Crystal record: W3Ni2 (I4/mmm)

This crystal was modelled from Fe3Ni2 (Immm; itself made from Fe by substitution) by replacing Fe by W.

Method
The geometry is from PBE (VASP, 500 eV cutoff) under symmetry constraints.

Computing times, on virtual CPUs of a shared server
Method | k-points | One run
PBE (VASP) | 13×13×13 | 2 min on 8 CPUs
r2SCAN (VASP) | 13×13×13 | 12 min on 4 CPUs
One run is the wall time to compute the 5-atom cell from scratch, at fixed geometry with those k-points, plus any analysis of its bands, orbitals and charges, which differs between methods.

The cell's proportions changed by 25% as it relaxed. The density of states is a broadened average over interpolated bands, and can be 20% or more from the value at the Fermi level itself. The orbitals' densities at the program's own Fermi level add up to more than the PBE density of states. Two such values in three are over 10% too low, and some by half. The properties listed below are for a state with no moment on Ni.

Properties
Property | PBE
Formation energy (eV/atom) | 0.005
Volume per atom (Å³) | 14.02
Density of states at E_F (states/eV per atom) | 0.39

It has no band gap in PBE, and the states at the Fermi level are mainly W d and Ni d. The machine-learned potential MACE-MPA-0 has no result, as it relaxes the parent to another structure.

Structure
data_W3Ni2
_symmetry_space_group_name_H-M 'I4/mmm'
_symmetry_Int_Tables_number 139
_cell_length_a 3.155
_cell_length_b 3.155
_cell_length_c 14.087
_cell_angle_alpha 90
_cell_angle_beta 90
_cell_angle_gamma 90
loop_
_atom_site_label
_atom_site_fract_x
_atom_site_fract_y
_atom_site_fract_z
W1 0 0 0
W2 0 0 0.3874
Ni1 0 0 0.2061